Relaxed structures: Pa

In pure Pa, one Pa atom in 32 was replaced by Sc, Y or Zr. All runs used one cell of 32 atoms, in which the atoms and the lattice relaxed.

Pa (I4/mmm), relaxed in r2SCAN:
{"group": "I4/mmm", "cell": {"a": 3.929, "c": 3.167}, "sites": [["Pa", "2a", 0, 0, 0]]}

Sc substituting for Pa in Pa (I4/mmm), 1 in 32, relaxed in r2SCAN:
{"group": "I4/mmm", "cell": {"a": 11.093, "c": 12.691}, "sites": [["Pa", "2b", 0, 0, 0.5], ["Pa", "4c", 0, 0.5, 0], ["Pa", "4d", 0, 0.5, 0.25], ["Pa", "4e", 0, 0, 0.2514], ["Pa", "8f", 0.25, 0.25, 0.25], ["Pa", "8h", 0.247, 0.247, 0], ["Pa", "16n", 0, 0.2503, 0.376], ["Pa", "16n", 0, 0.2518, 0.1253], ["Sc", "2a", 0, 0, 0]]}

Sc substituting for Pa in Pa (I4/mmm), 1 in 32, relaxed in PBEsol:
{"group": "I4/mmm", "cell": {"a": 10.925, "c": 12.543}, "sites": [["Pa", "2b", 0, 0, 0.5], ["Pa", "4c", 0, 0.5, 0], ["Pa", "4d", 0, 0.5, 0.25], ["Pa", "4e", 0, 0, 0.2518], ["Pa", "8f", 0.25, 0.25, 0.25], ["Pa", "8h", 0.2473, 0.2473, 0], ["Pa", "16n", 0, 0.2505, 0.3758], ["Pa", "16n", 0, 0.2515, 0.1256], ["Sc", "2a", 0, 0, 0]]}

Y substituting for Pa in Pa (I4/mmm), 1 in 32, relaxed in r2SCAN:
{"group": "I4/mmm", "cell": {"a": 11.124, "c": 12.717}, "sites": [["Pa", "2b", 0, 0, 0.5], ["Pa", "4c", 0, 0.5, 0], ["Pa", "4d", 0, 0.5, 0.25], ["Pa", "4e", 0, 0, 0.2535], ["Pa", "8f", 0.25, 0.25, 0.25], ["Pa", "8h", 0.2479, 0.2479, 0], ["Pa", "16n", 0, 0.2499, 0.3759], ["Pa", "16n", 0, 0.2549, 0.1261], ["Y", "2a", 0, 0, 0]]}

Y substituting for Pa in Pa (I4/mmm), 1 in 32, relaxed in PBEsol:
{"group": "I4/mmm", "cell": {"a": 10.957, "c": 12.563}, "sites": [["Pa", "2b", 0, 0, 0.5], ["Pa", "4c", 0, 0.5, 0], ["Pa", "4d", 0, 0.5, 0.25], ["Pa", "4e", 0, 0, 0.2539], ["Pa", "8f", 0.25, 0.25, 0.25], ["Pa", "8h", 0.2482, 0.2482, 0], ["Pa", "16n", 0, 0.2501, 0.3757], ["Pa", "16n", 0, 0.2546, 0.1265], ["Y", "2a", 0, 0, 0]]}

Zr substituting for Pa in Pa (I4/mmm), 1 in 32, relaxed in r2SCAN:
{"group": "I4/mmm", "cell": {"a": 11.093, "c": 12.688}, "sites": [["Pa", "2b", 0, 0, 0.5], ["Pa", "4c", 0, 0.5, 0], ["Pa", "4d", 0, 0.5, 0.25], ["Pa", "4e", 0, 0, 0.2516], ["Pa", "8f", 0.25, 0.25, 0.25], ["Pa", "8h", 0.2473, 0.2473, 0], ["Pa", "16n", 0, 0.2502, 0.376], ["Pa", "16n", 0, 0.2514, 0.1252], ["Zr", "2a", 0, 0, 0]]}

Zr substituting for Pa in Pa (I4/mmm), 1 in 32, relaxed in PBEsol:
{"group": "I4/mmm", "cell": {"a": 10.929, "c": 12.536}, "sites": [["Pa", "2b", 0, 0, 0.5], ["Pa", "4c", 0, 0.5, 0], ["Pa", "4d", 0, 0.5, 0.25], ["Pa", "4e", 0, 0, 0.2518], ["Pa", "8f", 0.25, 0.25, 0.25], ["Pa", "8h", 0.2476, 0.2476, 0], ["Pa", "16n", 0, 0.2503, 0.3758], ["Pa", "16n", 0, 0.2512, 0.1254], ["Zr", "2a", 0, 0, 0]]}
